Crystal record: Mn2FeCd6Ag3 (Cmmm)

Mn2FeCd6Ag3 was built from MnAu2Ag (P4/mmm) by replacing Au by Cd, then replacing 33.3% of the Mn by Fe in an ordered pattern.

Structure relaxed by PBEsol in our DFT code. Also run on that structure: MS-B86bl (VASP). Relaxed separately: the machine-learned potential MACE-MPA-0.

Computing times, on virtual CPUs of a shared AMD EPYC server
Method | k-points | One run
PBEsol (our DFT code) | 10×10×5 | 2.3 min on 2 CPUs
MS-B86bl (VASP) | 10×10×5 | not given
r2SCAN (our DFT code) | 10×10×5 | 64 s on 4 CPUs
MACE-MPA-0 | n/a | under 1 s on 1 CPU
PBEsol+DMFT (w2dynamics) | 10×10×4 | not given
One run is the wall time to compute the 12-atom cell from scratch, at fixed geometry with those k-points, plus any analysis of its bands, orbitals and charges, which differs between methods. DMFT's k-points and times are for primitive cells, which can have fewer atoms, and one run covers its bands and all the iterations of its loop.

The formation energy's elemental references include antiferromagnetic fcc Mn. MS-B86bl is a meta-GGA “made simple”, meant for molecules on metals. The density of states is a broadened average over interpolated bands, and can be 20% or more from the value at the Fermi level itself. Bulk Mn2FeCd6Ag3 was computed with parallel spins. At its relaxed geometry under PBEsol, the lower of two antiparallel starts ends within 15 meV per magnetic atom, so the true order is left open.

Property | PBEsol | MACE-MPA-0 | MS-B86bl
Formation energy (eV/atom) | 0.141 | 0.108 | n/a
Spin moment per atom (μB) | 0.77 | n/a | 0.87
Volume per atom (Å³) | 17.06 | 18.43 | n/a
Bulk modulus (GPa) | n/a | 72 | n/a
Density of states within 0.4 eV of E_F (states/eV per atom) | 0.53 | n/a | 0.42

It has no band gap in PBEsol. Dynamical mean-field theory (PBEsol+DMFT in w2dynamics; U = 6.6 eV and J = 0.82 eV on Fe d; U = 6 eV and J = 0.76 eV on Mn d) describes the paramagnet at 600 K. Such results depend on U and J. The paramagnet is a bad metal, in which d electrons of Mn scatter too strongly to form quasiparticles, so it has no mass enhancement. It has unscreened d moments of up to 3.4 μB.

At 0 K, PBEsol finds no imaginary vibration at the zone centre. In PBEsol it is unstable against its elements.

data_Mn2FeCd6Ag3
_symmetry_space_group_name_H-M 'Cmmm'
_symmetry_Int_Tables_number 65
_cell_length_a 4.106
_cell_length_b 12.372
_cell_length_c 8.059
_cell_angle_alpha 90
_cell_angle_beta 90
_cell_angle_gamma 90
loop_
_atom_site_label
_atom_site_fract_x
_atom_site_fract_y
_atom_site_fract_z
Fe1 0 0 0
Mn1 0 0.3436 0
Ag1 0 0 0.5
Ag2 0 0.3326 0.5
Cd1 0 0.5 0.244
Cd2 0 0.1671 0.2368